Relaxed structures: Ba2Cu2BiAs

Hydrostatic pressure was applied to Ba2Cu2BiAs. The atoms and the lattice relaxed at each pressure.

Ba2Cu2BiAs (P-6m2), relaxed in r2SCAN (VASP):
{"group": "P-6m2", "cell": {"a": 9.06, "c": 9.448}, "sites": [["As", "1a", 0, 0, 0], ["As", "3k", 0.3341, 0.1671, 0.5], ["Ba", "2i", "2/3", "1/3", 0.2608], ["Ba", "6n", 0.1614, 0.3229, 0.2552], ["Bi", "1d", "1/3", "2/3", 0.5], ["Bi", "3j", 0.5014, 0.0029, 0], ["Cu", "1b", 0, 0, 0.5], ["Cu", "1c", "1/3", "2/3", 0], ["Cu", "3j", 0.3097, 0.1549, 0], ["Cu", "3k", 0.5099, 0.0198, 0.5]]}

Ba2Cu2BiAs (P-6m2), relaxed in PBEsol (VASP):
{"group": "P-6m2", "cell": {"a": 8.952, "c": 9.313}, "sites": [["As", "1a", 0, 0, 0], ["As", "3k", 0.3338, 0.1669, 0.5], ["Ba", "2i", "2/3", "1/3", 0.2623], ["Ba", "6n", 0.161, 0.3221, 0.2556], ["Bi", "1d", "1/3", "2/3", 0.5], ["Bi", "3j", 0.5017, 0.0034, 0], ["Cu", "1b", 0, 0, 0.5], ["Cu", "1c", "1/3", "2/3", 0], ["Cu", "3j", 0.3104, 0.1552, 0], ["Cu", "3k", 0.5095, 0.0191, 0.5]]}

Ba2Cu2BiAs (P-6m2), at 0.5 GPa, relaxed in r2SCAN (VASP):
{"group": "P-6m2", "cell": {"a": 9.035, "c": 9.405}, "sites": [["As", "1a", 0, 0, 0], ["As", "3k", 0.334, 0.167, 0.5], ["Ba", "2i", "2/3", "1/3", 0.2608], ["Ba", "6n", 0.1613, 0.3227, 0.2552], ["Bi", "1d", "1/3", "2/3", 0.5], ["Bi", "3j", 0.5014, 0.0029, 0], ["Cu", "1b", 0, 0, 0.5], ["Cu", "1c", "1/3", "2/3", 0], ["Cu", "3j", 0.31, 0.155, 0], ["Cu", "3k", 0.5098, 0.0196, 0.5]]}

Ba2Cu2BiAs (P-6m2), at 0.5 GPa, relaxed in PBEsol (VASP):
{"group": "P-6m2", "cell": {"a": 8.93, "c": 9.268}, "sites": [["As", "1a", 0, 0, 0], ["As", "3k", 0.3337, 0.1669, 0.5], ["Ba", "2i", "2/3", "1/3", 0.2622], ["Ba", "6n", 0.161, 0.3219, 0.2556], ["Bi", "1d", "1/3", "2/3", 0.5], ["Bi", "3j", 0.5017, 0.0034, 0], ["Cu", "1b", 0, 0, 0.5], ["Cu", "1c", "1/3", "2/3", 0], ["Cu", "3j", 0.3105, 0.1553, 0], ["Cu", "3k", 0.5094, 0.0189, 0.5]]}

Ba2Cu2BiAs (P-6m2), at 1 GPa, relaxed in r2SCAN (VASP):
{"group": "P-6m2", "cell": {"a": 9.011, "c": 9.363}, "sites": [["As", "1a", 0, 0, 0], ["As", "3k", 0.3339, 0.167, 0.5], ["Ba", "2i", "2/3", "1/3", 0.2608], ["Ba", "6n", 0.1613, 0.3225, 0.2552], ["Bi", "1d", "1/3", "2/3", 0.5], ["Bi", "3j", 0.5014, 0.0029, 0], ["Cu", "1b", 0, 0, 0.5], ["Cu", "1c", "1/3", "2/3", 0], ["Cu", "3j", 0.3103, 0.1551, 0], ["Cu", "3k", 0.5097, 0.0193, 0.5]]}

Ba2Cu2BiAs (P-6m2), at 1 GPa, relaxed in PBEsol (VASP):
{"group": "P-6m2", "cell": {"a": 8.908, "c": 9.221}, "sites": [["As", "1a", 0, 0, 0], ["As", "3k", 0.3337, 0.1668, 0.5], ["Ba", "2i", "2/3", "1/3", 0.2621], ["Ba", "6n", 0.1609, 0.3217, 0.2556], ["Bi", "1d", "1/3", "2/3", 0.5], ["Bi", "3j", 0.5017, 0.0033, 0], ["Cu", "1b", 0, 0, 0.5], ["Cu", "1c", "1/3", "2/3", 0], ["Cu", "3j", 0.3108, 0.1554, 0], ["Cu", "3k", 0.5093, 0.0187, 0.5]]}

Ba2Cu2BiAs (P-6m2), at 1.5 GPa, relaxed in r2SCAN (VASP):
{"group": "P-6m2", "cell": {"a": 8.989, "c": 9.324}, "sites": [["As", "1a", 0, 0, 0], ["As", "3k", 0.3339, 0.1669, 0.5], ["Ba", "2i", "2/3", "1/3", 0.2609], ["Ba", "6n", 0.1612, 0.3224, 0.2552], ["Bi", "1d", "1/3", "2/3", 0.5], ["Bi", "3j", 0.5015, 0.0029, 0], ["Cu", "1b", 0, 0, 0.5], ["Cu", "1c", "1/3", "2/3", 0], ["Cu", "3j", 0.3105, 0.1553, 0], ["Cu", "3k", 0.5095, 0.019, 0.5]]}

Ba2Cu2BiAs (P-6m2), at 1.5 GPa, relaxed in PBEsol (VASP):
{"group": "P-6m2", "cell": {"a": 8.89, "c": 9.18}, "sites": [["As", "1a", 0, 0, 0], ["As", "3k", 0.3336, 0.1668, 0.5], ["Ba", "2i", "2/3", "1/3", 0.2621], ["Ba", "6n", 0.1608, 0.3216, 0.2556], ["Bi", "1d", "1/3", "2/3", 0.5], ["Bi", "3j", 0.5017, 0.0033, 0], ["Cu", "1b", 0, 0, 0.5], ["Cu", "1c", "1/3", "2/3", 0], ["Cu", "3j", 0.3111, 0.1555, 0], ["Cu", "3k", 0.5093, 0.0185, 0.5]]}
